Relaxed structures: MnN

In MnN, one Mn atom in 16 was replaced by Mg or Sb. All runs used one cell of 32 atoms, in which the atoms and the lattice relaxed.

Mg substituting for Mn in MnN (I4/mmm), 1 in 16, spin-polarized, relaxed in r2SCAN:
{"group": "I4/mmm", "cell": {"a": 8.405, "c": 8.329}, "sites": [["Mg", "2a", 0, 0, 0], ["Mn", "2b", 0, 0, 0.5], ["Mn", "4c", 0, 0.5, 0], ["Mn", "8h", 0.2488, 0.2488, 0], ["Mn", "16n", 0, 0.2505, 0.2514], ["N", "4d", 0, 0.5, 0.25], ["N", "4e", 0, 0, 0.2575], ["N", "8f", 0.25, 0.25, 0.25], ["N", "8i", 0, 0.2578, 0], ["N", "8j", 0, 0.2499, 0.5]]}

Mg substituting for Mn in MnN (I4/mmm), 1 in 16, spin-polarized, relaxed in PBEsol:
{"group": "I4/mmm", "cell": {"a": 8.215, "c": 8.102}, "sites": [["Mg", "2a", 0, 0, 0], ["Mn", "2b", 0, 0, 0.5], ["Mn", "4c", 0, 0.5, 0], ["Mn", "8h", 0.2497, 0.2497, 0], ["Mn", "16n", 0, 0.2515, 0.2523], ["N", "4d", 0, 0.5, 0.25], ["N", "4e", 0, 0, 0.2579], ["N", "8f", 0.25, 0.25, 0.25], ["N", "8i", 0, 0.2574, 0], ["N", "8j", 0, 0.2505, 0.5]]}

Mg substituting for Mn in MnN (I4/mmm), 1 in 16, spin-polarized, relaxed in r2SCAN+rVV10:
{"group": "I4/mmm", "cell": {"a": 8.379, "c": 8.305}, "sites": [["Mg", "2a", 0, 0, 0], ["Mn", "2b", 0, 0, 0.5], ["Mn", "4c", 0, 0.5, 0], ["Mn", "8h", 0.2489, 0.2489, 0], ["Mn", "16n", 0, 0.2505, 0.2513], ["N", "4d", 0, 0.5, 0.25], ["N", "4e", 0, 0, 0.2574], ["N", "8f", 0.25, 0.25, 0.25], ["N", "8i", 0, 0.2576, 0], ["N", "8j", 0, 0.25, 0.5]]}

Mg substituting for Mn in MnN (I4/mmm), 1 in 16, spin-polarized, relaxed in HSE06:
{"group": "I4/mmm", "cell": {"a": 8.466, "c": 8.375}, "sites": [["Mg", "2a", 0, 0, 0], ["Mn", "2b", 0, 0, 0.5], ["Mn", "4c", 0, 0.5, 0], ["Mn", "8h", 0.2487, 0.2487, 0], ["Mn", "16n", 0, 0.2507, 0.2516], ["N", "4d", 0, 0.5, 0.25], ["N", "4e", 0, 0, 0.258], ["N", "8f", 0.25, 0.25, 0.25], ["N", "8i", 0, 0.2598, 0], ["N", "8j", 0, 0.2518, 0.5]]}

Sb substituting for Mn in MnN (I4/mmm), 1 in 16, spin-polarized, relaxed in r2SCAN:
{"group": "I4/mmm", "cell": {"a": 8.543, "c": 8.415}, "sites": [["Mn", "2b", 0, 0, 0.5], ["Mn", "4c", 0, 0.5, 0], ["Mn", "8h", 0.2472, 0.2472, 0.5], ["Mn", "16n", 0, 0.2548, 0.2564], ["N", "4d", 0, 0.5, 0.25], ["N", "4e", 0, 0, 0.2489], ["N", "8f", 0.25, 0.25, 0.25], ["N", "8i", 0, 0.2463, 0], ["N", "8j", 0, 0.2528, 0.5], ["Sb", "2a", 0, 0, 0]]}

Sb substituting for Mn in MnN (I4/mmm), 1 in 16, spin-polarized, relaxed in PBEsol:
{"group": "I4/mmm", "cell": {"a": 8.307, "c": 8.208}, "sites": [["Mn", "2b", 0, 0, 0.5], ["Mn", "4c", 0, 0.5, 0], ["Mn", "8h", 0.2429, 0.2429, 0.5], ["Mn", "16n", 0, 0.2594, 0.2601], ["N", "4d", 0, 0.5, 0.25], ["N", "4e", 0, 0, 0.2548], ["N", "8f", 0.25, 0.25, 0.25], ["N", "8i", 0, 0.2542, 0], ["N", "8j", 0, 0.251, 0.5], ["Sb", "2a", 0, 0, 0]]}

Sb substituting for Mn in MnN (I4/mmm), 1 in 16, spin-polarized, relaxed in r2SCAN+rVV10:
{"group": "I4/mmm", "cell": {"a": 8.512, "c": 8.395}, "sites": [["Mn", "2b", 0, 0, 0.5], ["Mn", "4c", 0, 0.5, 0], ["Mn", "8h", 0.2471, 0.2471, 0.5], ["Mn", "16n", 0, 0.2548, 0.2565], ["N", "4d", 0, 0.5, 0.25], ["N", "4e", 0, 0, 0.2492], ["N", "8f", 0.25, 0.25, 0.25], ["N", "8i", 0, 0.2469, 0], ["N", "8j", 0, 0.2526, 0.5], ["Sb", "2a", 0, 0, 0]]}

Sb substituting for Mn in MnN (I4/mmm), 1 in 16, spin-polarized, relaxed in HSE06:
{"group": "I4/mmm", "cell": {"a": 8.624, "c": 8.417}, "sites": [["Mn", "2b", 0, 0, 0.5], ["Mn", "4c", 0, 0.5, 0], ["Mn", "8h", 0.2489, 0.2489, 0.5], ["Mn", "16n", 0, 0.2544, 0.2548], ["N", "4d", 0, 0.5, 0.25], ["N", "4e", 0, 0, 0.2473], ["N", "8f", 0.25, 0.25, 0.25], ["N", "8i", 0, 0.2416, 0], ["N", "8j", 0, 0.2617, 0.5], ["Sb", "2a", 0, 0, 0]]}
